Crystal record: Cs4BiTaF12 (P-3m1)

The starting structure is that of Cs2ZrF6 (P-3m1), with Zr replaced by equal parts of Bi and Ta in one ordered arrangement.

Method
We optimised the atoms and lattice with plane-wave PBE in VASP, keeping the symmetry. We then ran the hybrid HSE06@PBE (GPAW) on the result. For comparison we relaxed it with the machine-learned potential SevenNet-0+D3(BJ).

Computing times, on virtual CPUs of a shared server
Method | k-points | One run
PBE (VASP) | 4×4×2 | not given
HSE06@PBE (GPAW) | 2×2×1 | 80 s on 4 CPUs
SevenNet-0+D3(BJ) | n/a | under 1 s on 1 CPU
One run is the wall time to compute the 18-atom cell from scratch, at fixed geometry with those k-points, plus any analysis of its bands, orbitals and charges, which differs between methods.

Spin-orbit coupling is left out of the properties listed below, though the crystal holds Bi.

Structure
The crystal is trigonal (P-3m1). Its primitive cell in extended XYZ format, in Å:
18
Lattice="5.8184 3.3592 0 -5.8184 3.3592 0 0 0 10.8936" pbc="T T T"
F 3.895 3.359 4.204
F 0.962 5.053 4.204
F 0.962 1.665 4.204
F -4.227 3.359 1.092
F -0.796 1.378 1.092
F -0.796 5.34 1.092
F 4.227 3.359 9.802
F 0.796 5.34 9.802
F 0.796 1.378 9.802
F -3.895 3.359 6.689
F -0.962 1.665 6.689
F -0.962 5.053 6.689
Cs 1.939 3.359 2.098
Cs -1.939 3.359 4.293
Cs 1.939 3.359 6.601
Cs -1.939 3.359 8.796
Ta 0 0 0
Bi 0 0 5.447

Properties
Property | Method and value
Band gap (eV) | PBE gives 2.80, HSE06@PBE gives 4.64
Formation energy (eV/atom) | PBE gives −2.929, SevenNet-0+D3(BJ) gives −2.940
Volume per atom (Å³) | PBE gives 23.66, SevenNet-0+D3(BJ) gives 22.49
Bulk modulus (GPa) | SevenNet-0+D3(BJ) gives 13

In PBE the gap is nearly direct; the valence edge is mainly F p and Bi s; the conduction edge is mainly Ta d.

Stability
At 0 K, SevenNet-0+D3(BJ) finds it unstable, with imaginary vibration at the zone centre (down to 31i cm⁻¹).